Relaxed structures: CaZrO3

In CaZrO3, every Ca atom was replaced by Sr, Cd or Ba. Each began in the structure of CaZrO3, and the atoms and the lattice relaxed within its symmetry.

CaZrO3 (Pm-3m), unstable to distortion according to a learned potential, relaxed in LAK (VASP):
{"group": "Pm-3m", "cell": {"a": 4.139}, "sites": [["Ca", "1b", 0.5, 0.5, 0.5], ["O", "3d", 0, 0, 0.5], ["Zr", "1a", 0, 0, 0]]}

CdZrO3 (Pm-3m), unstable to distortion according to a learned potential, relaxed in LAK (VASP):
{"group": "Pm-3m", "cell": {"a": 4.135}, "sites": [["Cd", "1b", 0.5, 0.5, 0.5], ["O", "3d", 0, 0, 0.5], ["Zr", "1a", 0, 0, 0]]}

BaZrO3 (Pm-3m), relaxed in LAK (VASP):
{"group": "Pm-3m", "cell": {"a": 4.24}, "sites": [["Ba", "1b", 0.5, 0.5, 0.5], ["O", "3d", 0, 0, 0.5], ["Zr", "1a", 0, 0, 0]]}

CdZrO3 (Pm-3m), held on the lattice of CaZrO3, relaxed in r2SCAN (our DFT code):
{"group": "Pm-3m", "cell": {"a": 4.112}, "sites": [["Cd", "1b", 0.5, 0.5, 0.5], ["O", "3d", 0, 0, 0.5], ["Zr", "1a", 0, 0, 0]]}

CdZrO3 (Pm-3m), held on the lattice of CaZrO3, relaxed in PBEsol (our DFT code):
{"group": "Pm-3m", "cell": {"a": 4.098}, "sites": [["Cd", "1b", 0.5, 0.5, 0.5], ["O", "3d", 0, 0, 0.5], ["Zr", "1a", 0, 0, 0]]}

CdZrO3 (Pm-3m), held on the lattice of CaZrO3, relaxed in LAK (VASP):
{"group": "Pm-3m", "cell": {"a": 4.139}, "sites": [["Cd", "1b", 0.5, 0.5, 0.5], ["O", "3d", 0, 0, 0.5], ["Zr", "1a", 0, 0, 0]]}
